Relaxed structures: PbO2

Films of PbO2 with (001) faces were cut to different thicknesses. Each has the bulk's composition, and bare surfaces. The in-plane lattice was held at the bulk's, and all atoms relaxed.

The (001) surface of PbO2 (Pnma), 5.6 Å film, relaxed in r2SCAN:
12
Lattice="8.0869 0 0 0 3.5119 0 0 0 17.4634" pbc="T T F"
O 3.554 0.878 6.148
O 0.949 2.634 6.431
Pb 5.096 0.878 7.369
Pb 1.257 0.878 7.49
O 7.088 0.878 8.143
O 5.059 2.634 8.646
O 3.028 0.878 8.817
O 0.999 2.634 9.32
Pb 6.83 2.634 9.973
Pb 2.991 2.634 10.094
O 7.138 0.878 11.032
O 4.533 2.634 11.315

The (001) surface of PbO2 (Pnma), 5.6 Å film, relaxed in PBEsol:
12
Lattice="8.1259 0 0 0 3.5035 0 0 0 17.4634" pbc="T T F"
O 3.599 0.876 6.114
O 0.949 2.628 6.409
Pb 5.1 0.876 7.386
Pb 1.235 0.876 7.498
O 7.113 0.876 8.169
O 5.075 2.628 8.675
O 3.05 0.876 8.788
O 1.013 2.628 9.294
Pb 6.891 2.628 9.966
Pb 3.026 2.628 10.078
O 7.177 0.876 11.055
O 4.527 2.628 11.349

The (001) surface of PbO2 (Pnma), 8.5 Å film, relaxed in r2SCAN:
18
Lattice="8.0869 0 0 0 3.5119 0 0 0 20.2842" pbc="T T F"
O 0.818 2.634 5.465
O 3.34 0.878 6.521
Pb 1.158 0.878 6.604
O 6.866 0.878 7.752
Pb 4.643 0.878 8.041
O 1.17 2.634 8.159
O 5.19 2.634 9.115
Pb 7.432 2.634 9.196
O 3.256 0.878 9.809
O 7.299 0.878 10.475
Pb 3.388 2.634 11.088
O 1.146 2.634 11.169
O 5.213 2.634 12.126
Pb 0.6 0.878 12.243
O 2.822 0.878 12.532
Pb 5.201 0.878 13.681
O 7.383 0.878 13.763
O 4.861 2.634 14.819

The (001) surface of PbO2 (Pnma), 8.5 Å film, relaxed in PBEsol:
18
Lattice="8.1259 0 0 0 3.5035 0 0 0 20.2842" pbc="T T F"
O 0.851 2.628 5.443
O 3.377 0.876 6.507
Pb 1.194 0.876 6.6
O 6.883 0.876 7.756
Pb 4.651 0.876 8.061
O 1.176 2.628 8.15
O 5.202 2.628 9.149
Pb 7.458 2.628 9.18
O 3.244 0.876 9.804
O 7.307 0.876 10.481
O 1.139 2.628 11.135
Pb 3.395 2.628 11.104
O 5.239 2.628 12.134
Pb 0.588 0.876 12.223
O 2.82 0.876 12.528
Pb 5.257 0.876 13.685
O 7.44 0.876 13.777
O 4.914 2.628 14.841

The (001) surface of PbO2 (Pnma), 11.3 Å film, relaxed in r2SCAN:
24
Lattice="8.0869 0 0 0 3.5119 0 0 0 23.105" pbc="T T F"
O 3.966 0.878 6.268
O 1.41 2.634 6.34
Pb 1.911 0.878 7.334
Pb 5.459 0.878 7.599
O 7.525 0.878 8.108
O 5.515 2.634 8.832
O 3.489 0.878 8.937
O 1.433 2.634 9.131
Pb 7.501 2.634 9.833
Pb 3.218 2.634 10.32
O 7.237 0.878 10.96
O 5.11 2.634 11.485
O 2.977 0.878 11.62
O 0.85 2.634 12.145
Pb 4.869 0.878 12.785
Pb 0.586 0.878 13.273
O 6.654 0.878 13.974
O 4.598 2.634 14.168
O 2.572 0.878 14.273
O 0.562 2.634 14.997
Pb 2.628 2.634 15.506
Pb 6.176 2.634 15.771
O 6.677 0.878 16.765
O 4.121 2.634 16.837

The (001) surface of PbO2 (Pnma), 11.3 Å film, relaxed in PBEsol:
24
Lattice="8.1259 0 0 0 3.5035 0 0 0 23.105" pbc="T T F"
O 3.857 0.876 6.284
O 1.292 2.628 6.356
Pb 1.82 0.876 7.367
Pb 5.339 0.876 7.636
O 7.433 0.876 8.152
O 5.423 2.628 8.846
O 3.394 0.876 8.987
O 1.334 2.628 9.129
Pb 7.425 2.628 9.826
Pb 3.081 2.628 10.397
O 7.214 0.876 11.019
O 5.119 2.628 11.409
O 3.007 0.876 11.696
O 0.912 2.628 12.086
Pb 5.045 0.876 12.708
Pb 0.701 0.876 13.279
O 6.792 0.876 13.976
O 4.731 2.628 14.119
O 2.703 0.876 14.259
O 0.693 2.628 14.953
Pb 2.787 2.628 15.469
Pb 6.306 2.628 15.738
O 6.834 0.876 16.749
O 4.268 2.628 16.821

The (001) surface of PbO2 (Pnma), 14.1 Å film, relaxed in r2SCAN:
30
Lattice="8.0869 0 0 0 3.5119 0 0 0 25.9259" pbc="T T F"
O 0.897 2.634 5.525
O 3.435 0.878 6.491
Pb 1.245 0.878 6.67
O 6.991 0.878 7.832
Pb 4.8 0.878 7.957
O 1.217 2.634 8.208
O 5.233 2.634 9.103
Pb 7.508 2.634 9.336
O 3.222 0.878 9.581
O 7.168 0.878 10.612
Pb 3.218 2.634 10.81
O 1.046 2.634 11.034
O 4.846 2.634 12.19
O 2.748 0.878 12.296
Pb 0.515 0.878 12.363
Pb 4.558 0.878 13.563
O 6.791 0.878 13.63
O 0.802 2.634 13.736
O 5.09 2.634 14.892
Pb 7.262 2.634 15.116
O 3.124 0.878 15.314
O 7.266 0.878 16.345
Pb 3.464 2.634 16.59
O 1.19 2.634 16.823
O 5.261 2.634 17.718
Pb 0.757 0.878 17.968
O 2.948 0.878 18.094
Pb 5.288 0.878 19.256
O 7.479 0.878 19.435
O 4.94 2.634 20.401

The (001) surface of PbO2 (Pnma), 14.1 Å film, relaxed in PBEsol:
30
Lattice="8.1259 0 0 0 3.5035 0 0 0 25.9259" pbc="T T F"
O 0.938 2.628 5.499
O 3.482 0.876 6.469
Pb 1.293 0.876 6.661
O 7.013 0.876 7.84
Pb 4.812 0.876 7.977
O 1.228 2.628 8.192
O 5.244 2.628 9.139
Pb 7.54 2.628 9.322
O 3.202 0.876 9.559
O 7.184 0.876 10.616
Pb 3.232 2.628 10.816
O 1.045 2.628 11.01
O 4.871 2.628 12.204
Pb 0.508 0.876 12.348
O 2.757 0.876 12.284
Pb 4.571 0.876 13.578
O 6.82 0.876 13.641
O 0.808 2.628 13.722
O 5.108 2.628 14.916
Pb 7.295 2.628 15.11
O 3.121 0.876 15.309
O 7.265 0.876 16.367
Pb 3.477 2.628 16.604
O 1.181 2.628 16.787
O 5.291 2.628 17.734
Pb 0.749 0.876 17.949
O 2.95 0.876 18.086
Pb 5.356 0.876 19.264
O 7.545 0.876 19.457
O 5.001 2.628 20.427
